Computed properties of NbRe2S3Se3 (P3m1)

This crystal was derived from NbW2S3Se3 (P3m1; itself made from WS2 by substitution) by replacing W by Re.

Method
VASP relaxed the cell in r2SCAN+D3(BJ), with PBE PAW potentials (S, Se, Nb_sv, Re), a 450 eV cutoff, Gaussian smearing of 0.1 eV. That geometry also served for the hybrid HSE06+D3(BJ) (VASP) and the hybrid HSEsol (VASP). A copy was also relaxed with rev-vdW-DF2 (VASP).

Computing times, on virtual CPUs of a shared Intel Xeon server
Method | k-points | One run
r2SCAN+D3(BJ) (VASP) | 10×10×2 | not given
r2SCAN+D3(BJ) (GPAW) | 10×10×2 | 3.2 min on 6 CPUs
rev-vdW-DF2 (VASP) | 10×10×2 | not given
r2SCAN (VASP) | 10×10×2 | not given
SCAN+rVV10 (VASP) | 10×10×2 | not given
HSE06+D3(BJ) (VASP) | 10×10×2 | not given
HSEsol (VASP) | 10×10×2 | not given
PBEsol+DMFT (w2dynamics) | 12×12×2 | not given
One run is the wall time to compute the 9-atom cell from scratch, at fixed geometry with those k-points, plus any analysis of its bands, orbitals and charges, which differs between methods. HSE06+D3(BJ) (VASP) takes its exact exchange from every second k-point along each axis. HSEsol (VASP) takes its exact exchange from every second k-point along each axis. DMFT's k-points and times are for primitive cells, which can have fewer atoms, and one run covers its bands and all the iterations of its loop.

A machine-learned potential finds that this structure, once disturbed, distorts and gains at least 35 meV per atom. The formation energy's elemental references include the S8 molecule. HSE06+D3(BJ) tends to make a metal's bands too wide and its moments too large, so a GGA is often nearer to measurement. HSEsol tends to make a metal's bands too wide and its moments too large, so a GGA is often nearer to measurement. HSEsol is HSE06's screened hybrid on PBEsol in place of PBE. The density of states is a broadened average over interpolated bands, and can be 20% or more from the value at the Fermi level itself.

Structure
Trigonal, P3m1 (No. 156), with a = 3.357 Å, c = 18.078 Å
S 1a (0, 0, 0.7552), 1c (2/3, 1/3, 0.9127), 1b (1/3, 2/3, 0.4174)
Se 1a (0, 0, 0.5769), 1c (2/3, 1/3, 0.0782), 1b (1/3, 2/3, 0.2518)
Nb 1b (1/3, 2/3, 0.6716)
Re 1a (0, 0, 0.9904), 1c (2/3, 1/3, 0.3397)

Properties
Property | Method and value
Formation energy (eV/atom) | r2SCAN+D3(BJ) gives −0.563, rev-vdW-DF2 gives −0.514
Volume per atom (Å³) | r2SCAN+D3(BJ) gives 19.61, rev-vdW-DF2 gives 19.08
Density of states at E_F (states/eV per atom) | r2SCAN+D3(BJ) gives 0.78, HSE06+D3(BJ) gives 0.47, rev-vdW-DF2 gives 0.94, HSEsol gives 0.47

It has no band gap in r2SCAN+D3(BJ), and the states at the Fermi level are mainly Re d and Nb d. It has none in HSE06+D3(BJ) or HSEsol either. Dynamical mean-field theory (PBEsol+DMFT in w2dynamics; U = 3 eV and J = 0.48 eV on Nb d; a static U of 3 eV on S p and 3 eV on Se p) describes the paramagnet at 600 K. Such results depend on U and J, and some true Mott insulators stay metals. The paramagnet is a Fermi liquid. It has a mass enhancement of 1.0 and no large unscreened d moment.